Relaxed structures: Sc2In2P3F3

In Sc2In2P3F3, every P atom was replaced by N, As or Sb. Each began in the structure of Sc2In2P3F3, and the atoms and the lattice relaxed within its symmetry.

Sc2In2P3F3 (C2), relaxed in r2SCAN (VASP):
{"group": "C2", "cell": {"a": 11.665, "b": 5.936, "c": 6.816, "beta": 120.4}, "sites": [["F", "2a", 0, 0.0181, 0], ["F", "4c", 0.2403, 0.4809, 0.9143], ["In", "4c", 0.15, 0.8109, 0.4366], ["P", "2b", 0, 0.0613, 0.5], ["P", "4c", 0.1189, 0.4349, 0.2712], ["Sc", "4c", 0.1174, 0.2336, 0.9167]]}

Sc2In2N3F3 (C2), relaxed in PBEsol (VASP):
{"group": "C2", "cell": {"a": 10.591, "b": 5.16, "c": 5.816, "beta": 122.06}, "sites": [["F", "2a", 0, 0.0373, 0], ["F", "4c", 0.2141, 0.4499, 0.5571], ["In", "4c", 0.1475, 0.2188, 0.836], ["N", "2b", 0, 0.9803, 0.5], ["N", "4c", 0.1284, 0.5878, 0.9726], ["Sc", "4c", 0.0788, 0.7347, 0.3003]]}

Sc2In2As3F3 (C2), relaxed in PBEsol (VASP):
{"group": "C2", "cell": {"a": 11.735, "b": 5.971, "c": 7.037, "beta": 119.23}, "sites": [["As", "2b", 0, 0.1022, 0.5], ["As", "4c", 0.1112, 0.4398, 0.2607], ["F", "2a", 0, 0.0201, 0], ["F", "4c", 0.2485, 0.4552, 0.9322], ["In", "4c", 0.1526, 0.8271, 0.438], ["Sc", "4c", 0.1234, 0.2168, 0.9276]]}

Sc2In2Sb3F3 (C2), relaxed in PBEsol (VASP) (doubtful: it relaxed to a cell whose proportions differ from the given one's by over 8%):
{"group": "C2", "cell": {"a": 12.28, "b": 5.973, "c": 7.777, "beta": 119.79}, "sites": [["F", "2a", 0, 0.0116, 0], ["F", "4c", 0.2385, 0.9064, 0.0298], ["In", "4c", 0.1499, 0.8709, 0.4207], ["Sb", "2b", 0, 0.1708, 0.5], ["Sb", "4c", 0.1094, 0.4486, 0.2464], ["Sc", "4c", 0.1261, 0.1829, 0.9344]]}

Sc2In2As3F3 (C2), held on the lattice of Sc2In2P3F3, relaxed in r2SCAN (VASP):
{"group": "C2", "cell": {"a": 11.663, "b": 5.936, "c": 6.817, "beta": 120.39}, "sites": [["As", "2b", 0, 0.0836, 0.5], ["As", "4c", 0.1134, 0.4382, 0.2635], ["F", "2a", 0, 0.0093, 0], ["F", "4c", 0.2443, 0.4626, 0.9081], ["In", "4c", 0.1493, 0.8299, 0.4188], ["Sc", "4c", 0.1254, 0.2228, 0.9271]]}

Sc2In2As3F3 (C2), held on the lattice of Sc2In2P3F3, relaxed in PBEsol (VASP):
{"group": "C2", "cell": {"a": 11.573, "b": 5.859, "c": 6.788, "beta": 119.88}, "sites": [["As", "2b", 0, 0.1062, 0.5], ["As", "4c", 0.109, 0.4416, 0.2574], ["F", "2a", 0, 0.0035, 0], ["F", "4c", 0.2449, 0.4526, 0.9078], ["In", "4c", 0.1512, 0.837, 0.4256], ["Sc", "4c", 0.1271, 0.2139, 0.932]]}
